Relaxed structures: Ag3SnSe4

In Ag3SnSe4, a fraction x of the Sn atoms was replaced by Zr. Every composition used one cell of 16 atoms with 2 of these sites, and the atoms and the lattice relaxed.

Ag3SnSe4 (Fmm2), relaxed in r2SCAN:
{"group": "Fmm2", "cell": {"a": 8.482, "b": 8.487, "c": 12.086}, "sites": [["Ag", "4a", 0, 0, 0.9999], ["Ag", "8b", 0.25, 0.25, 0.25], ["Se", "8c", 0, 0.2457, 0.6238], ["Se", "8d", 0.2456, 0, 0.3761], ["Sn", "4a", 0, 0, 0.5001]]}

Ag3SnSe4 (Fmm2), relaxed in PBEsol:
{"group": "Fmm2", "cell": {"a": 8.378, "b": 8.383, "c": 11.973}, "sites": [["Ag", "4a", 0, 0, 0.9999], ["Ag", "8b", 0.25, 0.25, 0.25], ["Se", "8c", 0, 0.2499, 0.6256], ["Se", "8d", 0.2497, 0, 0.3743], ["Sn", "4a", 0, 0, 0.5001]]}

Ag3SnSe4 (Fmm2), relaxed in HSE06:
{"group": "Fmm2", "cell": {"a": 8.504, "b": 8.515, "c": 12.117}, "sites": [["Ag", "4a", 0, 0, 0.9999], ["Ag", "8b", 0.25, 0.25, 0.2501], ["Se", "8c", 0, 0.244, 0.623], ["Se", "8d", 0.2438, 0, 0.3769], ["Sn", "4a", 0, 0, 0.5001]]}

Ag6ZrSnSe8 (Amm2), relaxed in PBEsol:
{"group": "Amm2", "cell": {"a": 8.373, "b": 8.432, "c": 11.916}, "sites": [["Ag", "2a", 0, 0, 0.0028], ["Ag", "2b", 0.5, 0, 0.4997], ["Ag", "8f", 0.2508, 0.2472, 0.7498], ["Se", "4c", 0.2441, 0, 0.6212], ["Se", "4c", 0.2508, 0, 0.1279], ["Se", "4d", 0, 0.249, 0.8761], ["Se", "4e", 0.5, 0.2483, 0.8757], ["Sn", "2b", 0.5, 0, 0.0009], ["Zr", "2a", 0, 0, 0.4955]]}

Ag6ZrSnSe8 (Amm2), relaxed in HSE06:
{"group": "Amm2", "cell": {"a": 8.513, "b": 8.583, "c": 12.089}, "sites": [["Ag", "2a", 0, 0, 0.0009], ["Ag", "2b", 0.5, 0, 0.5016], ["Ag", "8f", 0.2528, 0.2477, 0.7498], ["Se", "4c", 0.2393, 0, 0.6194], ["Se", "4c", 0.2558, 0, 0.1245], ["Se", "4d", 0, 0.2462, 0.377], ["Se", "4e", 0.5, 0.2429, 0.8799], ["Sn", "2b", 0.5, 0, 0.0016], ["Zr", "2a", 0, 0, 0.4951]]}

Ag3ZrSe4 (Fmm2), relaxed in r2SCAN:
{"group": "Fmm2", "cell": {"a": 8.507, "b": 8.525, "c": 12.102}, "sites": [["Ag", "4a", 0, 0, 0.0004], ["Ag", "8b", 0.25, 0.25, 0.2501], ["Se", "8c", 0, 0.2434, 0.6215], ["Se", "8d", 0.2438, 0, 0.3782], ["Zr", "4a", 0, 0, 0.4999]]}

Ag3ZrSe4 (Fmm2), relaxed in HSE06:
{"group": "Fmm2", "cell": {"a": 8.542, "b": 8.548, "c": 12.179}, "sites": [["Ag", "4a", 0, 0, 0.0002], ["Ag", "8b", 0.25, 0.25, 0.25], ["Se", "8c", 0, 0.242, 0.6204], ["Se", "8d", 0.2421, 0, 0.3795], ["Zr", "4a", 0, 0, 0.5]]}
